Monoclinic TaWMo2 from first principles

The starting structure is a calculated one from the Alexandria database (agm003188333).

How was it computed?
r2SCAN: meta-GGA DFT (our DFT code), gave the structure
HSE06: hybrid DFT (our DFT code), relaxed for itself

Computing times, on virtual CPUs of a shared AMD EPYC server
Method | k-points | One run
r2SCAN (our DFT code) | 9×9×15 | 60 s on 1 CPU
r2SCAN+D3(BJ)-ATM+SOC (our DFT code) | 9×9×15 | 1.7 min on 2 CPUs
HSE06 (our DFT code) | 7×7×12 | 42 s on 4 CPUs
RPA@r2SCAN (VASP) | n/a | not given
PBEsol+DMFT (w2dynamics) | 14×8×8 | not given
One run is the wall time to compute the 4-atom cell from scratch, at fixed geometry with those k-points, plus any analysis of its bands, orbitals and charges, which differs between methods. The RPA's time for a cell covers about twenty starts of its program, on the primitive cell and several k-meshes, which count as one run. DMFT's k-points and times are for primitive cells, which can have fewer atoms, and one run covers its bands and all the iterations of its loop.

The plasma energy is the unscreened one, from the bands' slopes on the Fermi surface, which was sampled on a fine grid of its own, and not on the k-mesh. It is not the plasmon's energy, which is shifted by transitions between bands. Among metals that have been measured, Drude fits to optical data mostly come within 10% of such values for simple and noble metals. They are up to about 40% lower for transition metals and their compounds, and lower still for strongly correlated ones. The mean over directions is a root mean square. Spin-orbit coupling can matter with Ta and W: in tests on metals with 5d elements, it lowered the plasma energy by 5% typically and 17% at most. The resistivity is only the part that phonons cause in a perfect, ordered crystal, by the Boltzmann equation with harmonic phonons and no thermal expansion. In tests, half of 74 compounds measured 1.1 to 2 times r2SCAN's value, or 1.2 to 2.1 times PBEsol's, in part from their defects. A quarter measured more, carbides often several times as much, and a few about a third less than was computed. Spin-orbit coupling is left out, and can matter with Ta or W: in tests with Ta, W, Re, Ir and Pt, leaving it out put the resistivity 4 to 36% low. The mean over directions is the inverse of the mean conductivity, and is near a polycrystal's value. HSE06 tends to make a metal's bands too wide and its moments too large, so a GGA is often nearer to measurement.

Where are the atoms?
The crystal is monoclinic (C2/m). Its primitive cell in POSCAR format:
TaWMo2
1.0
2.7649 -4.4857 0.0012
2.7649 4.4857 0.0012
-0.9388 0 2.6112
Mo Ta W
2 1 1
Direct
0 0.5 0.5
0.5 0 0.5
0 0 0
0.5 0.5 0

What does the calculation predict?
Formation energy (eV/atom): r2SCAN gives −0.094, HSE06 gives −0.093
Volume per atom (Å³): r2SCAN gives 16.20, HSE06 gives 16.06
Resistivity from phonons at 300 K (mean over directions), in μΩ cm: r2SCAN gives 4.52
Drude plasma energy (mean over directions), in eV: r2SCAN gives 6.86

It has no band gap in r2SCAN. It has none in HSE06 either. Dynamical mean-field theory (PBEsol+DMFT in w2dynamics; U = 3.2 eV and J = 0.53 eV on Mo d) describes the paramagnet at 600 K. Such results depend on U and J. The paramagnet is a Fermi liquid. It has a mass enhancement of 1.1 and no large unscreened d moment.

What is known of its stability?
At 0 K, r2SCAN finds no imaginary vibration in a supercell of 80 atoms. The RPA's numerical error is about 5 meV per atom in a crystal with a clear gap and 15 in one without, or at times three times that, so it doesn't resolve smaller differences. In RPA@r2SCAN (VASP), at the r2SCAN geometry, this crystal's formation energy from the elements is −0.097 eV/atom.